Trigonal Ti5S2Se8 from first principles

This crystal was derived from Hf5S2Se8 (P3m1; itself made from HfSe2 by substitution) by rearranging the S and Se atoms into a pattern of space group P-3m1, then replacing Hf by Ti.

The geometry is from PBE+D3(BJ) (GPAW, 550 eV cutoff) under symmetry constraints. Single-point runs followed with r2SCAN+rVV10 (VASP).

Computing times, on virtual CPUs of a shared server
Method | k-points | One run
PBE+D3(BJ) (GPAW) | 9×9×1 | 2.1 min on 6 CPUs
r2SCAN+rVV10 (VASP) | 9×9×1 | not given
One run is the wall time to compute the 15-atom cell from scratch, at fixed geometry with those k-points, plus any analysis of its bands, orbitals and charges, which differs between methods.

The density of states is a broadened average over interpolated bands, and can be 20% or more from the value at the Fermi level itself. The formation energy's elemental references include the S8 molecule.

data_Ti5S2Se8
_symmetry_space_group_name_H-M 'P-3m1'
_symmetry_Int_Tables_number 164
_cell_length_a 3.456
_cell_length_b 3.456
_cell_length_c 28.914
_cell_angle_alpha 90
_cell_angle_beta 90
_cell_angle_gamma 120
loop_
_atom_site_label
_atom_site_fract_x
_atom_site_fract_y
_atom_site_fract_z
S1 0.3333 0.6667 0.3522
Se1 0.6667 0.3333 0.4459
Se2 0.3333 0.6667 0.1552
Se3 0.6667 0.3333 0.25
Se4 0.6667 0.3333 0.0471
Ti1 0 0 0.5
Ti2 0 0 0.3055
Ti3 0 0 0.1012

Formation energy (eV/atom): PBE+D3(BJ) gives −1.186
Volume per atom (Å³): PBE+D3(BJ) gives 19.94
Density of states within 0.4 eV of E_F (states/eV per atom): PBE+D3(BJ) gives 0.31, r2SCAN+rVV10 gives 0.25

It has no band gap in PBE+D3(BJ), and the states at the Fermi level are mainly Ti d and Se p. Local-orbital optB88-vdW in the program CP2K disagrees on the volume per atom, giving 21.96 Å³.